Relaxed structures: Nb2V3Al

In Nb2V3Al, a fraction x of the Nb atoms was replaced by Ta. Every composition used one cell of 12 atoms with 4 of these sites, and the atoms and the lattice relaxed.

Nb2V3Al (R-3m), relaxed in LDA (VASP):
{"group": "R-3m", "cell": {"a": 4.826, "c": 13.013}, "sites": [["Al", "3a", 0, 0, 0], ["Nb", "6c", 0, 0, 0.3748], ["V", "9d", 0, 0.5, 0.5]]}

Nb2V3Al (R-3m), relaxed in BEEF-vdW (VASP):
{"group": "R-3m", "cell": {"a": 4.934, "c": 13.15}, "sites": [["Al", "3a", 0, 0, 0], ["Nb", "6c", 0, 0, 0.3744], ["V", "9d", 0, 0.5, 0.5]]}

Nb2V3Al (R-3m), relaxed in r2SCAN+D3(BJ) (our DFT code):
{"group": "R-3m", "cell": {"a": 4.876, "c": 13.057}, "sites": [["Al", "3a", 0, 0, 0], ["Nb", "6c", 0, 0, 0.3745], ["V", "9d", 0, 0.5, 0.5]]}

Nb2V3Al (R-3m), relaxed in HISS (our DFT code):
{"group": "R-3m", "cell": {"a": 4.872, "c": 13.063}, "sites": [["Al", "3a", 0, 0, 0], ["Nb", "6c", 0, 0, 0.3737], ["V", "9d", 0, 0.5, 0.5]]}

TaNb3V6Al2 (R3m), relaxed in PBEsol (our DFT code):
{"group": "R3m", "cell": {"a": 4.868, "c": 26.039}, "sites": [["Al", "3a", 0, 0, 0], ["Al", "3a", 0, 0, 0.4999], ["Nb", "3a", 0, 0, 0.1871], ["Nb", "3a", 0, 0, 0.3127], ["Nb", "3a", 0, 0, 0.6876], ["Ta", "3a", 0, 0, 0.8125], ["V", "9b", 0.0001, 0.5001, 0.7502], ["V", "9b", 0.167, 0.334, 0.5832]]}

TaNb3V6Al2 (R3m), relaxed in BEEF-vdW (VASP):
{"group": "R3m", "cell": {"a": 4.935, "c": 26.241}, "sites": [["Al", "3a", 0, 0, 0.5001], ["Al", "3a", 0, 0, 0], ["Nb", "3a", 0, 0, 0.3125], ["Nb", "3a", 0, 0, 0.6871], ["Nb", "3a", 0, 0, 0.813], ["Ta", "3a", 0, 0, 0.1874], ["V", "9b", 0.0007, 0.5003, 0.7502], ["V", "9b", 0.1667, 0.3335, 0.5831]]}

TaNbV3Al (R3m), relaxed in r2SCAN (our DFT code):
{"group": "R3m", "cell": {"a": 4.907, "c": 13.062}, "sites": [["Al", "3a", 0, 0, 0.0001], ["Nb", "3a", 0, 0, 0.6253], ["Ta", "3a", 0, 0, 0.3746], ["V", "9b", 0.167, 0.334, 0.8333]]}

TaNbV3Al (R3m), relaxed in PBEsol (our DFT code):
{"group": "R3m", "cell": {"a": 4.869, "c": 12.993}, "sites": [["Al", "3a", 0, 0, 0.9999], ["Nb", "3a", 0, 0, 0.3748], ["Ta", "3a", 0, 0, 0.6252], ["V", "9b", 0.0005, 0.5003, 0.5001]]}

TaNbV3Al (R3m), relaxed in LDA (VASP):
{"group": "R3m", "cell": {"a": 4.825, "c": 12.954}, "sites": [["Al", "3a", 0, 0, 0], ["Nb", "3a", 0, 0, 0.6253], ["Ta", "3a", 0, 0, 0.3751], ["V", "9b", 0.167, 0.3339, 0.8332]]}

TaNbV3Al (R3m), relaxed in BEEF-vdW (VASP):
{"group": "R3m", "cell": {"a": 4.935, "c": 13.091}, "sites": [["Al", "3a", 0, 0, 0.0001], ["Nb", "3a", 0, 0, 0.6254], ["Ta", "3a", 0, 0, 0.3746], ["V", "9b", 0.1669, 0.3339, 0.8333]]}

TaNbV3Al (R3m), relaxed in r2SCAN+D3(BJ) (our DFT code):
{"group": "R3m", "cell": {"a": 4.877, "c": 12.995}, "sites": [["Al", "3a", 0, 0, 0.9999], ["Nb", "3a", 0, 0, 0.3747], ["Ta", "3a", 0, 0, 0.6254], ["V", "9b", 0.0006, 0.5003, 0.5]]}

TaNbV3Al (R3m), relaxed in HISS (our DFT code):
{"group": "R3m", "cell": {"a": 4.88, "c": 12.988}, "sites": [["Al", "3a", 0, 0, 0.0001], ["Nb", "3a", 0, 0, 0.6259], ["Ta", "3a", 0, 0, 0.3735], ["V", "9b", 0.1674, 0.3348, 0.8335]]}

TaNbV3Al (R3m), relaxed in HSE06 (our DFT code):
{"group": "R3m", "cell": {"a": 4.888, "c": 13.025}, "sites": [["Al", "3a", 0, 0, 0.0001], ["Nb", "3a", 0, 0, 0.6254], ["Ta", "3a", 0, 0, 0.3742], ["V", "9b", 0.1672, 0.3344, 0.8334]]}

Ta3NbV6Al2 (R3m), relaxed in PBEsol (our DFT code):
{"group": "R3m", "cell": {"a": 4.87, "c": 25.934}, "sites": [["Al", "3a", 0, 0, 0.5001], ["Al", "3a", 0, 0, 0], ["Nb", "3a", 0, 0, 0.8127], ["Ta", "3a", 0, 0, 0.1877], ["Ta", "3a", 0, 0, 0.3125], ["Ta", "3a", 0, 0, 0.6872], ["V", "9b", 0.0006, 0.5003, 0.2502], ["V", "9b", 0.1667, 0.3334, 0.0831]]}

Ta3NbV6Al2 (R3m), relaxed in BEEF-vdW (VASP):
{"group": "R3m", "cell": {"a": 4.936, "c": 26.122}, "sites": [["Al", "3a", 0, 0, 0.5001], ["Al", "3a", 0, 0, 0], ["Nb", "3a", 0, 0, 0.8128], ["Ta", "3a", 0, 0, 0.1876], ["Ta", "3a", 0, 0, 0.3125], ["Ta", "3a", 0, 0, 0.6871], ["V", "9b", 0.0007, 0.5003, 0.2502], ["V", "9b", 0.1667, 0.3334, 0.0831]]}

Ta2V3Al (R-3m), relaxed in r2SCAN (our DFT code):
{"group": "R-3m", "cell": {"a": 4.907, "c": 12.996}, "sites": [["Al", "3a", 0, 0, 0], ["Ta", "6c", 0, 0, 0.3748], ["V", "9d", 0, 0.5, 0.5]]}

Ta2V3Al (R-3m), relaxed in PBEsol (our DFT code):
{"group": "R-3m", "cell": {"a": 4.87, "c": 12.941}, "sites": [["Al", "3a", 0, 0, 0], ["Ta", "6c", 0, 0, 0.375], ["V", "9d", 0, 0.5, 0.5]]}

Ta2V3Al (R-3m), relaxed in BEEF-vdW (VASP):
{"group": "R-3m", "cell": {"a": 4.937, "c": 13.033}, "sites": [["Al", "3a", 0, 0, 0], ["Ta", "6c", 0, 0, 0.3748], ["V", "9d", 0, 0.5, 0.5]]}

Ta2V3Al (R-3m), relaxed in r2SCAN+D3(BJ) (our DFT code):
{"group": "R-3m", "cell": {"a": 4.878, "c": 12.934}, "sites": [["Al", "3a", 0, 0, 0], ["Ta", "6c", 0, 0, 0.3748], ["V", "9d", 0, 0.5, 0.5]]}

Ta2V3Al (R-3m), relaxed in HISS (our DFT code):
{"group": "R-3m", "cell": {"a": 4.891, "c": 12.905}, "sites": [["Al", "3a", 0, 0, 0], ["Ta", "6c", 0, 0, 0.3738], ["V", "9d", 0, 0.5, 0.5]]}

Ta2V3Al (R-3m), relaxed in HSE06 (our DFT code):
{"group": "R-3m", "cell": {"a": 4.895, "c": 12.964}, "sites": [["Al", "3a", 0, 0, 0], ["Ta", "6c", 0, 0, 0.3746], ["V", "9d", 0, 0.5, 0.5]]}
